Relaxed structures: BiN9

One point defect at a time was put into BiN9: N vacancy (site 3 of 9); N vacancy (site 9 of 9); Bi vacancy. The perfect cell has 40 atoms. Its lattice was held, and the atoms relaxed.

BiN9 (P-1), relaxed in r2SCAN+D3(BJ):
{"group": "P-1", "cell": {"a": 6.44, "b": 6.782, "c": 6.832, "alpha": 80.11, "beta": 68.69, "gamma": 82.69}, "sites": [["Bi", "2i", 0.1872, 0.4192, 0.1953], ["N", "2i", 0.1209, 0.6712, 0.4254], ["N", "2i", 0.1355, 0.3878, 0.8544], ["N", "2i", 0.1893, 0.9129, 0.7902], ["N", "2i", 0.1909, 0.8342, 0.3539], ["N", "2i", 0.2618, 0.9876, 0.2864], ["N", "2i", 0.2747, 0.3388, 0.6933], ["N", "2i", 0.2898, 0.7996, 0.8701], ["N", "2i", 0.3939, 0.6757, 0.9557], ["N", "2i", 0.4004, 0.2943, 0.5376]]}

BiN9 (P-1), relaxed in rVV10:
{"group": "P-1", "cell": {"a": 6.495, "b": 6.797, "c": 6.848, "alpha": 78.68, "beta": 69.18, "gamma": 81.8}, "sites": [["Bi", "2i", 0.1929, 0.4095, 0.199], ["N", "2i", 0.1166, 0.6782, 0.4258], ["N", "2i", 0.1399, 0.384, 0.8576], ["N", "2i", 0.1836, 0.9177, 0.7823], ["N", "2i", 0.1913, 0.8402, 0.3513], ["N", "2i", 0.2689, 0.9929, 0.2789], ["N", "2i", 0.2779, 0.3377, 0.6956], ["N", "2i", 0.2886, 0.8049, 0.8647], ["N", "2i", 0.3955, 0.681, 0.9543], ["N", "2i", 0.4012, 0.2964, 0.537]]}

A neutral N vacancy (site 3 of 9) in BiN9 (P-1), 40-atom cell, relaxed in r2SCAN+D3(BJ):
39
Lattice="-3.8802 0.7617 6.3665 1.7171 -5.9463 6.2013 7.2812 6.7503 0.0051" pbc="T T T"
Bi 2.03 2.646 1.229
N 2.56 0.125 1.902
N 5.958 4.712 1.926
N 2.023 -0.823 2.262
N 5.635 5.173 2.918
N 4.09 2.564 3.241
N 7.349 2.652 3.545
N 0.958 2.603 3.613
N 0.568 1.555 4.048
N 6.938 1.631 4.022
N 3.777 2.924 4.287
N 0.165 0.57 4.476
N 6.525 0.666 4.485
Bi 0.506 -2.181 5.02
N 3.249 -0.023 5.042
N 2.56 -3.394 5.134
N 4.07 6.876 5.148
Bi 1.225 4.506 5.244
N 3.376 3.332 5.348
N 3.994 -0.729 5.534
N 4.8 6.137 5.608
N 4.751 -1.497 6.091
N -1.707 -1.413 6.09
N 6.838 2.966 6.497
N 0.38 2.847 6.567
N 0.38 -4.5 7.017
N 1.207 2.132 7.099
N 1.806 -1.823 7.216
N 2.492 4.969 7.273
N 1.189 -5.145 7.498
Bi 4.647 3.774 7.519
N 1.987 1.476 7.597
N 1.404 -1.35 8.248
N 4.764 0.664 8.299
N 4.342 -0.182 8.85
N -2.379 -1.07 9.003
N 1.05 -0.903 9.243
N -0.681 -3.591 9.453
N -0.975 -3.127 10.465

A neutral N vacancy (site 3 of 9) in BiN9 (P-1), 40-atom cell, relaxed in rVV10:
39
Lattice="-3.9487 0.8026 6.421 1.6445 -5.8627 6.1435 7.3931 6.8045 0.0319" pbc="T T T"
Bi 2.044 2.603 1.243
N 6.028 4.783 1.945
N 2.036 -0.776 2.227
N 1.469 -1.761 2.623
N 5.747 5.244 2.973
N 4.064 2.706 3.151
N 0.992 2.563 3.634
N 0.554 1.536 4.082
N 3.771 3.068 4.223
N 0.084 0.573 4.544
N 6.51 0.704 4.458
Bi 0.385 -2.042 4.958
N 3.178 0.129 5.028
N 2.584 -3.312 5.125
N 4.066 6.992 5.214
N 3.408 3.466 5.306
Bi 1.162 4.658 5.287
N 3.946 -0.555 5.546
N 4.837 6.263 5.658
N -1.753 -1.331 6.113
N 4.726 -1.301 6.133
N 6.857 3.005 6.495
N 0.313 2.883 6.58
N 0.345 -4.452 6.996
N 1.171 2.197 7.128
N 1.713 -1.705 7.235
N 2.474 5.075 7.332
N 1.222 -5.043 7.47
N 1.993 1.571 7.631
Bi 4.707 3.829 7.586
N -1.315 0.941 8.243
N 1.326 -1.246 8.289
N 4.777 0.822 8.356
N 4.366 -0.054 8.89
N 0.985 -0.807 9.313
N -0.734 -3.479 9.47
N 3.518 3.456 9.926
N 3.044 2.453 10.401
N -1.002 -3.021 10.51

A neutral N vacancy (site 9 of 9) in BiN9 (P-1), 40-atom cell, spin-polarized, relaxed in r2SCAN+D3(BJ):
39
Lattice="-3.8802 0.7617 6.3665 1.7171 -5.9463 6.2013 7.2812 6.7503 0.0051" pbc="T T T"
N 2.471 0.221 1.85
N 6.029 4.636 1.826
N 1.976 -0.735 2.259
N 1.506 -1.758 2.66
N 5.763 5.017 2.885
N 0.981 2.621 3.771
N 4.314 2.578 3.816
N 0.541 1.586 4.187
N 0.103 0.606 4.589
N 3.776 3.057 4.642
Bi 0.354 -2.171 4.857
N 3.08 0.127 5.027
N 4.022 6.77 5.11
N 2.507 -3.329 5.338
N 3.843 -0.573 5.492
N 4.751 6.016 5.551
N -1.752 -1.539 6.013
N 4.62 -1.348 6.014
N 6.865 2.898 6.477
N 0.241 3.073 6.69
N 0.431 -4.502 7.036
N 2.508 4.985 7.128
N 1.056 2.305 7.162
N 1.59 -1.679 7.317
Bi 3.607 -3.016 7.479
N 1.259 -5.094 7.553
N 1.837 1.604 7.6
Bi 4.871 3.602 7.636
N 5.023 0.926 8.155
N 1.266 -1.234 8.372
N 4.554 -0.044 8.554
N 4.101 -1.069 8.974
N 0.979 -0.811 9.406
N -0.467 -3.51 9.745
N 3.563 3.351 9.905
N 3.136 2.332 10.361
N -0.857 -3.07 10.729
N 2.683 1.375 10.801
Bi 2.738 -1.263 11.322

A neutral N vacancy (site 9 of 9) in BiN9 (P-1), 40-atom cell, spin-polarized, relaxed in rVV10:
39
Lattice="-3.9487 0.8026 6.421 1.6445 -5.8627 6.1435 7.3931 6.8045 0.0319" pbc="T T T"
N 2.524 0.252 1.772
N 6.087 4.689 1.799
N 1.989 -0.694 2.198
N 1.481 -1.702 2.621
N 5.775 5.093 2.85
N 1.018 2.612 3.801
N 4.344 2.699 3.937
N 0.52 1.599 4.227
N 6.527 0.711 4.456
N 0.015 0.641 4.651
N 3.806 3.136 4.803
Bi 0.296 -2.039 4.891
N 3.006 0.21 4.97
N 4.01 6.911 5.138
N 2.51 -3.283 5.29
N 3.806 -0.463 5.448
N 4.77 6.168 5.58
N -1.827 -1.436 6.027
N 4.617 -1.209 5.987
N 6.897 3.023 6.523
N 0.258 3.115 6.766
N 0.37 -4.438 7.045
N 1.1 2.362 7.24
N 2.556 5.045 7.17
N 1.541 -1.585 7.266
N 1.22 -5.037 7.549
Bi 3.622 -2.97 7.457
N 1.925 1.679 7.667
Bi 4.862 3.72 7.726
N 5.036 1.071 8.128
N 1.189 -1.133 8.324
N 4.536 0.112 8.559
N 4.064 -0.91 8.994
N 0.884 -0.706 9.368
N -0.602 -3.39 9.676
N 3.56 3.465 9.965
N 3.092 2.453 10.417
N -0.945 -2.97 10.708
Bi 2.69 -1.073 11.278

A neutral Bi vacancy in BiN9 (P-1), 40-atom cell, spin-polarized, relaxed in r2SCAN+D3(BJ):
39
Lattice="-3.8802 0.7617 6.3665 1.7171 -5.9463 6.2013 7.2812 6.7503 0.0051" pbc="T T T"
N 5.973 4.574 1.971
N 5.685 4.971 3.019
N 4.346 2.12 3.438
N 1.097 2.479 3.471
N 7.469 2.596 3.583
N 0.622 1.506 3.957
N 3.898 2.697 4.308
N 0.126 0.553 4.377
Bi 1.386 4.429 4.638
Bi 0.254 -2.096 4.828
N 3.032 -0.091 5.062
N 4.04 6.97 5.065
N 3.395 3.309 5.232
N 2.486 -3.301 5.42
N 4.726 6.183 5.512
N 3.944 -0.634 5.558
N -1.819 -1.407 5.981
N 4.858 -1.181 6.055
N 0.384 2.699 6.517
N 6.824 3.156 6.586
N 0.266 -4.463 7.04
N 1.22 -1.032 7.088
N 1.222 2.084 7.07
N 2.424 4.915 7.278
N 0.94 -5.266 7.473
Bi 4.581 3.733 7.452
N 2.057 1.489 7.627
N 1.121 -1.084 8.245
N -1.408 0.791 8.203
N 5.087 1.077 8.243
N -1.87 -0.179 8.572
N 4.6 0.1 8.602
N 4.138 -0.966 8.878
N -2.349 -1.224 8.976
N 1.019 -1.076 9.418
N -0.213 -3.294 9.906
N 3.202 2.319 10.403
N -0.797 -2.914 10.841
N 2.82 1.325 10.825

A neutral Bi vacancy in BiN9 (P-1), 40-atom cell, spin-polarized, relaxed in rVV10:
39
Lattice="-3.9487 0.8026 6.421 1.6445 -5.8627 6.1435 7.3931 6.8045 0.0319" pbc="T T T"
N 5.974 4.68 1.864
N 5.586 5.092 2.872
N 4.306 2.208 3.465
N 1.076 2.563 3.572
N 7.507 2.782 3.556
N 0.57 1.573 4.004
N 7.1 1.742 4.032
N 0.023 0.611 4.4
N 3.897 2.745 4.394
Bi 0.437 -1.977 4.917
N 2.98 -0.444 4.947
N 4.014 6.955 5.015
Bi 1.388 4.58 5.054
N 2.518 -3.275 5.386
N 3.44 3.322 5.383
N 3.98 -0.715 5.51
N 4.784 6.231 5.475
N -1.814 -1.358 5.939
N 4.987 -0.977 6.089
N 0.353 2.939 6.545
N -0.392 -3.522 6.637
N 0.335 -4.415 7.073
N 1.155 2.249 7.118
N 1.192 -0.876 7.157
N 2.502 5.033 7.26
N 1.025 -5.242 7.471
Bi 4.695 3.828 7.561
N 1.922 1.583 7.697
N 5.071 1.248 8
N -1.422 0.949 8.185
N 1.072 -1.022 8.325
N 4.533 0.318 8.488
N -1.925 -0.008 8.579
N 4.049 -0.687 8.892
N -2.454 -1.035 9.003
N 0.95 -1.1 9.498
N -0.522 -3.39 9.816
N -0.971 -2.939 10.803
N 2.742 1.558 10.899
